Crystal record: SrZn2MgGa (I4mm)

SrZn2MgGa was built from SrZn2InGa (I4mm) by replacing In by Mg.

How was it computed?
r2SCAN: meta-GGA DFT (our DFT code), gave the structure
PBEsol: plane-wave DFT (our DFT code), relaxed for itself

Computing times, on virtual CPUs of a shared AMD EPYC server
Method | k-points | One run
r2SCAN (our DFT code) | 9×9×9 | 65 s on 1 CPU
PBEsol (our DFT code) | 9×9×9 | 42 s on 1 CPU
r2SCAN-L (VASP) | 9×9×9 | not given
r2SCAN+SOC (our DFT code) | 9×9×9 | 1.8 min on 1 CPU
HSE06 (our DFT code) | 7×7×7 | 36 s on 4 CPUs
HSEsol (our DFT code) | 7×7×7 | 50 s on 4 CPUs
One run is the wall time to compute the 5-atom cell from scratch, at fixed geometry with those k-points, plus any analysis of its bands, orbitals and charges, which differs between methods.

A machine-learned potential finds that this structure, once disturbed, distorts and gains at least 35 meV per atom. The plasma energy is the unscreened one, from the bands' slopes on the Fermi surface, which was sampled on a fine grid of its own, and not on the k-mesh. It is not the plasmon's energy, which is shifted by transitions between bands. Among metals that have been measured, Drude fits to optical data mostly come within 10% of such values for simple and noble metals. They are up to about 40% lower for transition metals and their compounds, and lower still for strongly correlated ones. The mean over directions is a root mean square. The product ρλ of resistivity and mean free path follows from the Fermi surface alone, which was sampled on a fine grid of its own, and not on the k-mesh. It assumes one mean free path λ for all electrons, and gives neither ρ nor λ by itself. The smaller it is, the less resistivity a thin film's or wire's surfaces add. As a guide to real films it is rough: among metals that have been measured, fits to resistivity against thickness match it for some, and are larger for most, at times tenfold. The mean over directions is a harmonic one.

What does the calculation predict?
Formation energy (eV/atom): r2SCAN gives −0.223, PBEsol gives −0.194
Volume per atom (Å³): r2SCAN gives 22.18, PBEsol gives 21.67
Drude plasma energy (mean over directions), in eV: r2SCAN gives 5.43, PBEsol gives 5.37
Resistivity times mean free path, ρλ (mean over directions), in 10⁻¹⁶ Ω m²: r2SCAN gives 13.2, PBEsol gives 12.6

It has no band gap in r2SCAN. It has none in HSE06 or HSEsol either.

What is known of its stability?
At 0 K, PBEsol finds it unstable against strain.

Where are the atoms?
Tetragonal, I4mm (No. 107), with a = 4.491 Å, c = 10.998 Å
Zn 4b (0, 1/2, 0.2659)
Ga 2a (0, 0, 0.3779)
Sr 2a (0, 0, 0.0001)
Mg 2a (0, 0, 0.6272)